Relaxed structures from a DFT study of Cl on N's site in InN (P63mc)

They can include metastable forms and reference structures, such as a clean host or a free molecule. Learned potentials proposed many of the starting structures, and made any amorphous part.

A periodic cell (ClIn36N35, charge +2), relaxed in r2SCAN:
72
Lattice="10.6423 0 0 5.3212 9.2165 0 0 0 11.4437" pbc="T T T"
N 3.561 2.059 2.144
N 7.081 2.061 2.145
Cl 10.646 2.053 2.093
N 8.847 5.128 2.142
N 12.435 5.126 2.144
N 7.091 8.168 2.141
N 14.197 8.171 2.144
N 5.319 5.117 2.156
N 10.644 8.192 2.164
In 5.32 1.029 2.837
In 8.866 7.166 2.838
In 12.422 7.165 2.838
In 3.556 4.101 2.858
In 7.081 4.103 2.858
In 5.321 7.151 2.858
In 2.099 0.831 3.014
In 8.541 0.834 3.017
In 10.639 4.476 3.016
N 5.33 1.028 5.001
N 3.554 4.101 5.013
N 7.099 4.104 5.014
N 5.329 7.168 5.014
N 8.879 7.176 5.003
N 12.423 7.177 5.002
N 1.793 1.019 5.093
N 8.862 1.021 5.093
N 10.647 4.12 5.096
In 3.592 2.078 5.74
In 7.065 2.081 5.742
In 10.649 2.055 5.74
In 5.326 5.123 5.716
In 8.833 5.148 5.744
In 12.463 5.148 5.742
In 7.099 8.151 5.743
In 10.652 8.2 5.71
In 14.203 8.153 5.743
N 10.643 2.049 7.934
N 3.572 2.061 7.886
N 7.069 2.064 7.887
N 5.319 5.118 7.878
N 8.841 5.138 7.889
N 12.44 5.137 7.886
N 7.096 8.159 7.887
N 10.644 8.194 7.877
N 14.191 8.161 7.887
In 1.827 0.99 8.486
In 8.815 0.993 8.489
In 10.64 4.16 8.487
In 5.321 1.015 8.59
In 3.557 4.102 8.583
In 7.08 4.104 8.585
In 5.321 7.152 8.585
In 8.88 7.175 8.59
In 12.407 7.175 8.59
N 1.819 1.003 10.674
N 8.842 1.008 10.676
N 10.648 4.146 10.675
N 5.33 1.028 10.758
N 3.553 4.099 10.751
N 7.102 4.1 10.752
N 5.329 7.17 10.751
N 8.88 7.174 10.757
N 12.424 7.174 10.758
In 10.653 2.054 10.874
In 3.552 2.054 11.411
In 7.107 2.056 11.412
In 5.327 5.123 11.434
In 8.874 5.123 11.41
In 12.424 5.122 11.411
In 7.099 8.194 11.409
In 10.651 8.198 11.435
In 14.203 8.198 11.411

A periodic cell (ClIn70N69, charge +2), relaxed in r2SCAN:
140
Lattice="10.6423 6.1444 -5.7219 3.5474 12.2887 5.7219 12.4161 -3.0722 5.7219" pbc="T T T"
N 8.845 5.065 -3.589
N 12.431 5.074 -3.586
Cl 10.64 8.191 -3.623
In 7.055 4.027 -2.889
In 10.64 4.089 -2.868
In 8.5 6.956 -2.739
In 12.782 6.962 -2.735
N 1.818 1.001 -0.77
N 7.095 4.098 -0.72
N 10.64 4.107 -0.708
N 14.183 4.104 -0.726
N 17.73 4.095 -0.714
N 8.85 7.156 -0.67
N 12.44 7.159 -0.663
N 15.965 7.176 -0.714
N 14.189 10.238 -0.7
N 10.648 10.264 -0.662
N 12.425 13.308 -0.714
In 7.098 2.05 -0.021
In 3.559 2.051 -0.036
In 10.634 2.052 -0.034
In 14.204 2.055 -0.039
In 5.321 5.119 -0.022
In 8.865 5.089 0.024
In 12.413 5.089 0.023
In 15.957 5.125 -0.035
In 19.498 5.12 -0.042
In 7.066 8.204 0.024
In 10.643 8.193 -0.036
In 14.221 8.213 0.031
In 17.743 8.194 -0.01
In 8.84 11.277 0.023
In 12.451 11.28 0.032
In 15.965 11.265 -0.003
In 14.195 14.34 -0.01
N 17.74 2.049 2.149
N 3.607 2.058 2.139
N 7.131 2.065 2.145
N 10.631 2.072 2.133
N 14.216 2.073 2.129
N 5.317 5.117 2.147
N 15.928 5.139 2.133
N 19.45 5.126 2.133
N 1.812 5.165 2.14
N 10.641 8.192 2.123
N 21.251 8.228 2.138
N 19.479 11.275 2.145
N 10.642 14.298 2.133
N 17.73 14.304 2.144
N 5.314 -1.021 2.151
N 8.861 5.123 2.173
N 12.402 5.12 2.172
N 7.093 8.184 2.173
N 14.188 8.2 2.182
N 17.742 8.193 2.159
N 8.861 11.253 2.172
N 12.422 11.26 2.182
N 15.954 11.259 2.165
N 14.193 14.341 2.159
In 5.401 1.025 2.839
In 8.885 1.025 2.837
In 15.964 1.025 2.834
In 12.423 1.095 2.758
In 14.179 4.109 2.849
In 17.656 4.096 2.833
In 8.874 7.172 2.846
In 12.408 7.172 2.843
In 15.965 7.174 2.846
In 10.642 10.232 2.842
In 21.246 10.298 2.83
In 8.874 13.298 2.849
In 12.422 13.312 2.847
In 19.513 13.314 2.834
In 17.768 16.323 2.829
In 3.559 4.102 2.862
In 7.088 4.102 2.856
In 10.629 4.104 2.862
In 5.322 7.16 2.856
In 19.503 7.17 2.855
In 7.095 10.226 2.86
In 14.194 10.243 2.881
In 17.724 10.241 2.857
In 15.957 13.301 2.857
In 23.061 7.587 2.989
N 10.601 -2.074 4.951
N 8.873 1.02 5.012
N 15.961 1.021 5.008
N 12.42 1.071 4.954
N 7.088 4.092 5.02
N 10.637 4.096 5.026
N 14.192 4.099 5.017
N 17.74 4.093 5.002
N 5.315 7.162 5.02
N 8.87 7.168 5.01
N 12.408 7.164 5.007
N 15.967 7.161 5.008
N 19.52 7.159 5.014
N 3.548 10.243 5.011
N 7.094 10.234 5.024
N 10.636 10.233 5.006
N 17.737 10.242 5.034
N 21.29 10.229 4.996
N 8.874 13.311 5.017
N 12.414 13.317 5.008
N 15.966 13.31 5.035
N 19.519 13.317 5
N 23.055 13.305 5.009
N 14.195 10.242 5.052
In 12.416 -1.025 5.151
In 10.637 2.052 5.686
In 14.199 2.056 5.687
In 8.858 5.124 5.699
In 12.413 5.122 5.701
In 15.967 5.121 5.7
In 7.093 8.181 5.698
In 10.64 8.19 5.702
In 14.186 8.175 5.685
In 17.736 8.183 5.687
In 5.322 11.257 5.685
In 8.869 11.26 5.7
In 12.4 11.269 5.685
In 15.967 11.266 5.736
In 19.524 11.274 5.682
In 23.06 11.255 5.688
In 21.286 14.337 5.697
In 24.827 14.324 5.679
N 12.416 5.112 7.874
N 15.996 5.142 7.866
N 10.642 8.192 7.87
N 14.186 8.161 7.854
N 17.752 8.17 7.854
N 12.387 11.277 7.854
N 19.545 11.275 7.85
N 15.965 11.266 7.951
In 14.129 10.205 8.475
In 17.802 10.211 8.478
In 14.231 4.163 8.561
In 12.406 7.162 8.56
In 15.972 7.182 8.558
In 10.632 10.235 8.56

A periodic cell (ClIn36N35, charge +2), relaxed in HSE06:
72
Lattice="10.6423 0 0 5.3212 9.2165 0 0 0 11.4437" pbc="T T T"
N 3.56 2.057 2.144
N 7.084 2.059 2.145
Cl 10.646 2.052 2.091
N 8.852 5.125 2.144
N 12.432 5.125 2.144
N 7.092 8.174 2.143
N 14.195 8.175 2.145
N 5.321 5.118 2.165
N 10.643 8.191 2.161
In 5.322 1.03 2.834
In 8.864 7.165 2.834
In 12.422 7.164 2.834
In 3.555 4.1 2.862
In 7.085 4.101 2.864
In 5.321 7.155 2.863
In 2.086 0.841 3.006
In 8.556 0.843 3.009
In 10.64 4.458 3.008
N 5.328 1.027 4.999
N 3.556 4.102 5.019
N 7.098 4.104 5.02
N 5.328 7.169 5.019
N 8.878 7.176 5
N 12.421 7.176 4.999
N 1.795 1.018 5.085
N 8.86 1.019 5.086
N 10.647 4.122 5.088
In 3.59 2.077 5.741
In 7.065 2.078 5.742
In 10.649 2.054 5.729
In 5.327 5.125 5.725
In 8.835 5.148 5.743
In 12.461 5.147 5.742
In 7.099 8.153 5.743
In 10.65 8.199 5.711
In 14.2 8.154 5.743
N 10.642 2.048 7.926
N 3.573 2.061 7.885
N 7.07 2.062 7.886
N 5.321 5.119 7.888
N 8.843 5.136 7.887
N 12.441 5.135 7.886
N 7.096 8.162 7.886
N 10.643 8.193 7.877
N 14.191 8.163 7.886
In 1.828 0.992 8.489
In 8.816 0.993 8.492
In 10.642 4.159 8.489
In 5.322 1.015 8.588
In 3.556 4.101 8.59
In 7.085 4.101 8.591
In 5.321 7.156 8.59
In 8.878 7.174 8.588
In 12.408 7.173 8.588
N 1.816 1.006 10.676
N 8.843 1.009 10.679
N 10.649 4.143 10.677
N 5.33 1.026 10.754
N 3.553 4.099 10.758
N 7.101 4.101 10.758
N 5.328 7.171 10.757
N 8.879 7.174 10.753
N 12.422 7.175 10.754
In 10.651 2.054 10.882
In 3.555 2.053 11.409
In 7.103 2.055 11.41
In 5.327 5.124 11.441
In 8.874 5.125 11.409
In 12.424 5.125 11.409
In 7.101 8.195 11.408
In 10.65 8.198 11.43
In 14.199 8.196 11.409

A periodic cell (ClIn36N35, charge +1, net moment 1 μB), relaxed in HSE06:
72
Lattice="10.6423 0 0 5.3212 9.2165 0 0 0 11.4437" pbc="T T T"
N 3.574 2.058 2.146
N 7.09 2.061 2.146
Cl 10.658 2.052 2.095
N 8.861 5.13 2.142
N 12.444 5.13 2.144
N 7.104 8.171 2.144
N 14.204 8.171 2.144
N 5.331 5.119 2.159
N 10.654 8.193 2.159
In 5.332 1.026 2.838
In 8.878 7.168 2.838
In 12.428 7.167 2.839
In 3.567 4.101 2.858
In 7.094 4.103 2.86
In 5.332 7.153 2.859
In 2.116 0.829 3.015
In 8.547 0.831 3.014
In 10.651 4.482 3.013
N 5.336 1.026 5.002
N 3.564 4.101 5.014
N 7.106 4.101 5.016
N 5.335 7.167 5.015
N 8.884 7.173 5.003
N 12.43 7.173 5.003
N 1.802 1.017 5.09
N 8.868 1.017 5.087
N 10.656 4.117 5.089
In 3.6 2.077 5.741
In 7.074 2.077 5.741
In 10.656 2.052 5.738
In 5.335 5.123 5.72
In 8.843 5.145 5.741
In 12.472 5.145 5.741
In 7.106 8.149 5.743
In 10.658 8.197 5.707
In 14.209 8.151 5.743
N 10.653 2.049 7.937
N 3.583 2.062 7.885
N 7.081 2.063 7.885
N 5.331 5.12 7.882
N 8.855 5.138 7.885
N 12.451 5.136 7.885
N 7.107 8.164 7.887
N 10.654 8.194 7.875
N 14.201 8.165 7.886
In 1.839 0.991 8.489
In 8.824 0.992 8.492
In 10.652 4.161 8.489
In 5.332 1.016 8.587
In 3.567 4.103 8.585
In 7.094 4.104 8.583
In 5.332 7.155 8.586
In 8.889 7.174 8.588
In 12.419 7.174 8.586
N 1.825 1.006 10.676
N 8.85 1.009 10.678
N 7.109 4.101 10.749
N 10.657 4.144 10.675
N 5.338 1.027 10.754
N 3.561 4.099 10.752
N 5.337 7.172 10.752
N 8.886 7.174 10.754
N 12.43 7.175 10.753
In 10.66 2.054 10.861
In 3.563 2.054 11.411
In 7.112 2.057 11.411
In 5.336 5.124 11.437
In 8.881 5.123 11.408
In 12.434 5.125 11.41
In 7.108 8.196 11.41
In 10.659 8.198 11.432
In 14.209 8.196 11.41

A periodic cell (ClIn36N35, charge +2), relaxed in DD-RSH-CAM:
72
Lattice="10.6423 0 0 5.3212 9.2165 0 0 0 11.4437" pbc="T T T"
N 3.56 2.057 2.144
N 7.083 2.059 2.145
Cl 10.646 2.051 2.088
N 8.851 5.125 2.144
N 12.432 5.124 2.144
N 7.092 8.173 2.143
N 14.195 8.175 2.145
N 5.32 5.118 2.166
N 10.643 8.191 2.162
In 5.322 1.031 2.833
In 8.863 7.165 2.833
In 12.423 7.164 2.833
In 3.555 4.099 2.862
In 7.085 4.101 2.863
In 5.321 7.156 2.862
In 2.083 0.842 3.006
In 8.559 0.844 3.009
In 10.64 4.454 3.007
N 5.328 1.027 4.998
N 3.556 4.103 5.019
N 7.098 4.104 5.021
N 5.328 7.169 5.02
N 8.878 7.176 5
N 12.421 7.176 4.999
N 1.796 1.018 5.088
N 8.86 1.019 5.088
N 10.647 4.122 5.09
In 3.59 2.077 5.741
In 7.065 2.078 5.742
In 10.649 2.055 5.731
In 5.327 5.125 5.724
In 8.835 5.148 5.743
In 12.461 5.147 5.742
In 7.099 8.153 5.742
In 10.65 8.199 5.711
In 14.2 8.154 5.743
N 10.642 2.048 7.929
N 3.573 2.061 7.885
N 7.069 2.062 7.886
N 5.32 5.119 7.889
N 8.842 5.136 7.887
N 12.441 5.135 7.886
N 7.096 8.161 7.886
N 10.643 8.192 7.877
N 14.19 8.162 7.886
In 1.828 0.992 8.488
In 8.815 0.993 8.491
In 10.642 4.159 8.489
In 5.321 1.015 8.588
In 3.555 4.1 8.59
In 7.085 4.101 8.591
In 5.321 7.156 8.59
In 8.878 7.174 8.588
In 12.408 7.173 8.588
N 1.817 1.006 10.674
N 8.843 1.009 10.677
N 10.649 4.144 10.675
N 5.33 1.027 10.754
N 3.554 4.1 10.758
N 7.102 4.101 10.758
N 5.329 7.172 10.757
N 8.879 7.174 10.753
N 12.422 7.175 10.754
In 10.651 2.054 10.881
In 3.554 2.053 11.408
In 7.103 2.055 11.41
In 5.327 5.124 11.442
In 8.874 5.125 11.409
In 12.424 5.125 11.409
In 7.101 8.196 11.408
In 10.65 8.198 11.43
In 14.199 8.197 11.409

A periodic cell (ClIn36N35, charge +1, net moment 1 μB), relaxed in DD-RSH-CAM:
72
Lattice="10.6423 0 0 5.3212 9.2165 0 0 0 11.4437" pbc="T T T"
N 3.573 2.058 2.146
N 7.09 2.06 2.146
Cl 10.658 2.051 2.093
N 8.861 5.13 2.143
N 12.444 5.13 2.144
N 7.104 8.171 2.144
N 14.203 8.171 2.145
N 5.331 5.119 2.16
N 10.654 8.192 2.16
In 5.331 1.026 2.837
In 8.877 7.167 2.837
In 12.429 7.167 2.838
In 3.567 4.101 2.857
In 7.094 4.103 2.86
In 5.332 7.153 2.859
In 2.113 0.831 3.015
In 8.549 0.832 3.014
In 10.651 4.479 3.013
N 5.336 1.026 5.001
N 3.564 4.101 5.014
N 7.106 4.102 5.016
N 5.336 7.167 5.016
N 8.884 7.174 5.003
N 12.43 7.174 5.002
N 1.803 1.017 5.092
N 8.868 1.017 5.089
N 10.656 4.118 5.091
In 3.601 2.077 5.741
In 7.074 2.077 5.741
In 10.656 2.052 5.739
In 5.335 5.123 5.72
In 8.843 5.145 5.741
In 12.472 5.145 5.741
In 7.106 8.149 5.743
In 10.658 8.198 5.706
In 14.209 8.151 5.742
N 10.653 2.049 7.94
N 3.583 2.062 7.885
N 7.081 2.063 7.885
N 5.331 5.12 7.882
N 8.854 5.138 7.885
N 12.451 5.137 7.885
N 7.107 8.163 7.887
N 10.654 8.194 7.875
N 14.201 8.164 7.886
In 1.84 0.991 8.488
In 8.823 0.992 8.491
In 10.652 4.162 8.488
In 5.332 1.016 8.587
In 3.567 4.103 8.585
In 7.094 4.104 8.583
In 5.331 7.154 8.585
In 8.888 7.174 8.588
In 12.419 7.174 8.587
N 1.825 1.006 10.674
N 8.85 1.009 10.677
N 7.109 4.101 10.75
N 10.657 4.144 10.674
N 5.338 1.027 10.755
N 3.561 4.099 10.752
N 5.337 7.172 10.752
N 8.886 7.174 10.754
N 12.43 7.175 10.754
In 10.66 2.054 10.86
In 3.562 2.054 11.411
In 7.113 2.057 11.41
In 5.336 5.124 11.437
In 8.882 5.123 11.408
In 12.433 5.124 11.409
In 7.108 8.196 11.41
In 10.659 8.198 11.432
In 14.209 8.197 11.41
